Relaxed structures: SnSi

The outermost plane of Si on both faces of a (100) film of SnSi was replaced by Al, Ge or In. The film has 8 atoms in its cell. They relaxed, at the in-plane lattice that an earlier step gave it.

A (100) film of SnSi, about 11 Å thick, relaxed in PBE (GPAW):
8
Lattice="5.3588 0 0 0 3.0428 0 0 0 21.0432" pbc="T T F"
Si 0 2.428 6.391
Sn 2.679 1.639 6.629
Sn 0 2.852 9.083
Si 2.679 0.688 9.226
Si 0 2.209 11.817
Sn 2.679 1.33 11.96
Sn 0 0.118 14.414
Si 2.679 0.907 14.652

A (100) film of SnSi, about 11 Å thick, with Al for the outermost Si, relaxed in PBE (GPAW):
8
Lattice="5.3588 0 0 0 3.0428 0 0 0 21.2022" pbc="T T F"
Sn 2.679 1.554 6.075
Al 0 1.709 7.015
Si 2.679 1.113 8.887
Sn 0 0.188 9.506
Sn 2.679 1.71 11.696
Si 0 2.634 12.315
Al 2.679 0.188 14.187
Sn 0 0.032 15.127

A (100) film of SnSi, about 11 Å thick, with Ge for the outermost Si, relaxed in PBE (GPAW):
8
Lattice="5.3588 0 0 0 3.0428 0 0 0 21.2022" pbc="T T F"
Ge 0 2.592 6.333
Sn 2.679 1.465 6.711
Sn 0 2.862 9.141
Si 2.679 0.689 9.334
Si 0 2.211 11.868
Sn 2.679 1.34 12.061
Sn 0 2.986 14.492
Ge 2.679 1.07 14.869

A (100) film of SnSi, about 11 Å thick, with In for the outermost Si, relaxed in PBE (GPAW):
8
Lattice="5.3588 0 0 0 3.0428 0 0 0 21.2022" pbc="T T F"
In 0 2.828 5.679
Sn 2.679 1.638 6.901
Sn 0 2.772 9.106
Si 2.679 0.369 9.382
Si 0 1.89 11.82
Sn 2.679 1.251 12.096
Sn 0 0.117 14.302
In 2.679 1.307 15.523
